Relaxed structures: ScAlO3

In ScAlO3, one Al atom in 8 was replaced by Ga, Cd or Sn. All runs used one cell of 40 atoms, in which the atoms and the lattice relaxed.

Ga substituting for Al in ScAlO3 (R3c), 1 in 8, relaxed in LDA (VASP):
{"group": "R3", "cell": {"a": 10.088, "c": 13.088}, "sites": [["Al", "3a", 0, 0, 0.8513], ["Al", "9b", 0.0001, 0.4998, 0.3512], ["Al", "9b", 0.1665, 0.8329, 0.1842], ["Ga", "3a", 0, 0, 0.3532], ["O", "9b", 0.0066, 0.8101, 0.0882], ["O", "9b", 0.0073, 0.6978, 0.589], ["O", "9b", 0.0079, 0.197, 0.5877], ["O", "9b", 0.0084, 0.3114, 0.0871], ["O", "9b", 0.0211, 0.1615, 0.2522], ["O", "9b", 0.0253, 0.8657, 0.7557], ["O", "9b", 0.1739, 0.0317, 0.9219], ["O", "9b", 0.1797, 0.1497, 0.4226], ["Sc", "3a", 0, 0, 0.1345], ["Sc", "3a", 0, 0, 0.6348], ["Sc", "9b", 0.0019, 0.5017, 0.634], ["Sc", "9b", 0.1675, 0.3359, 0.4682]]}

Cd substituting for Al in ScAlO3 (R3c), 1 in 8, spin-polarized, relaxed in LDA (VASP):
{"group": "R3", "cell": {"a": 10.163, "c": 13.32}, "sites": [["Al", "3a", 0, 0, 0.8521], ["Al", "9b", 0.0004, 0.5, 0.3517], ["Al", "9b", 0.1655, 0.8315, 0.1851], ["Cd", "3a", 0, 0, 0.3586], ["O", "9b", 0.0033, 0.8131, 0.0868], ["O", "9b", 0.0071, 0.6965, 0.5908], ["O", "9b", 0.009, 0.1938, 0.5853], ["O", "9b", 0.0093, 0.3158, 0.0836], ["O", "9b", 0.0136, 0.1673, 0.244], ["O", "9b", 0.0271, 0.8674, 0.7563], ["O", "9b", 0.1625, 0.6961, 0.091], ["O", "9b", 0.1737, 0.0325, 0.9217], ["Sc", "3a", 0, 0, 0.1368], ["Sc", "3a", 0, 0, 0.6384], ["Sc", "9b", 0.0061, 0.5047, 0.6365], ["Sc", "9b", 0.1692, 0.3406, 0.4718]]}

Sn substituting for Al in ScAlO3 (R3c), 1 in 8, spin-polarized, relaxed in LDA (VASP):
{"group": "R3", "cell": {"a": 10.21, "c": 13.116}, "sites": [["Al", "3a", 0, 0, 0.8502], ["Al", "9b", 0.0033, 0.5037, 0.8517], ["Al", "9b", 0.1662, 0.3338, 0.6851], ["O", "9b", 0.002, 0.8143, 0.0887], ["O", "9b", 0.0072, 0.1957, 0.5845], ["O", "9b", 0.0097, 0.6986, 0.5895], ["O", "9b", 0.0099, 0.3127, 0.0853], ["O", "9b", 0.0168, 0.1631, 0.2527], ["O", "9b", 0.0289, 0.8688, 0.7555], ["O", "9b", 0.157, 0.6958, 0.0868], ["O", "9b", 0.173, 0.0338, 0.9213], ["Sc", "3a", 0, 0, 0.1366], ["Sc", "3a", 0, 0, 0.633], ["Sc", "9b", 0.0094, 0.5069, 0.6333], ["Sc", "9b", 0.1691, 0.3435, 0.4696], ["Sn", "3a", 0, 0, 0.3676]]}
